Ta4CoSi (I422)

The starting structure is a calculated one from the Open Quantum Materials Database.

We optimised the atoms and lattice with plane-wave r2SCAN in our DFT code, keeping the symmetry. We then ran the hybrid HSE06 (our DFT code) and the hybrid HISS+SOC (our DFT code) on the result. For comparison we relaxed it with PBEsol (our DFT code).

Computing times, on virtual CPUs of a shared AMD EPYC server
Method | k-points | One run
r2SCAN (our DFT code) | 9×9×9 | 51 s on 1 CPU
r2SCAN (VASP) | 9×9×9 | not given
PBEsol (our DFT code) | 9×9×9 | 36 s on 1 CPU
r2SCAN (our DFT code, second run) | 9×9×9 | 42 s on 1 CPU
HSE06 (our DFT code) | 9×9×9 | 59 s on 8 CPUs
HISS+SOC (our DFT code) | 9×9×9 | 4 min on 16 CPUs
PBEsol+DMFT (w2dynamics) | 8×8×8 | not given
One run is the wall time to compute the 6-atom cell from scratch, at fixed geometry with those k-points, plus any analysis of its bands, orbitals and charges, which differs between methods. DMFT's k-points and times are for primitive cells, which can have fewer atoms, and one run covers its bands and all the iterations of its loop.

The properties listed below are for a state with no moment on Co. HSE06 tends to make a metal's bands too wide and its moments too large, so a GGA is often nearer to measurement. HISS+SOC tends to make a metal's bands too wide and its moments too large, so a GGA is often nearer to measurement. HISS is a doubly range-separated hybrid on PBE, with exact exchange only at middle range. The density of states is a broadened average over interpolated bands, and can be 20% or more from the value at the Fermi level itself.

data_Ta4CoSi
_symmetry_space_group_name_H-M 'I422'
_symmetry_Int_Tables_number 97
_cell_length_a 6.155
_cell_length_b 6.155
_cell_length_c 4.973
_cell_angle_alpha 90
_cell_angle_beta 90
_cell_angle_gamma 90
loop_
_atom_site_label
_atom_site_fract_x
_atom_site_fract_y
_atom_site_fract_z
Si1 0 0 0.5
Co1 0 0 0
Ta1 0.3396 0.1604 0.25

Formation energy (eV/atom): r2SCAN gives −0.432, PBEsol gives −0.466
Volume per atom (Å³): r2SCAN gives 15.70, PBEsol gives 15.47
Bulk modulus (GPa): PBEsol gives 233
Density of states at E_F (states/eV per atom): r2SCAN gives 0.85, HSE06 gives 0.71, PBEsol gives 0.89, HISS+SOC gives 0.64
Shear modulus (GPa): PBEsol gives 105
Debye temperature from elasticity (K): PBEsol gives 359
Highest phonon at Γ (cm⁻¹): PBEsol gives 429

It has no band gap in r2SCAN. It has none in HSE06 or HISS+SOC either. Dynamical mean-field theory (PBEsol+DMFT in w2dynamics; U = 7.3 eV and J = 0.88 eV on Co d) describes the paramagnet at 600 K. Such results depend on U and J. The paramagnet is a Fermi liquid. It has a mass enhancement of 1.1 and no large unscreened d moment.

A sample of this composition has been made, with a cell that fits P4/mcc (Zeng et al., 2022).

At 0 K, PBEsol finds no imaginary vibration at the zone centre.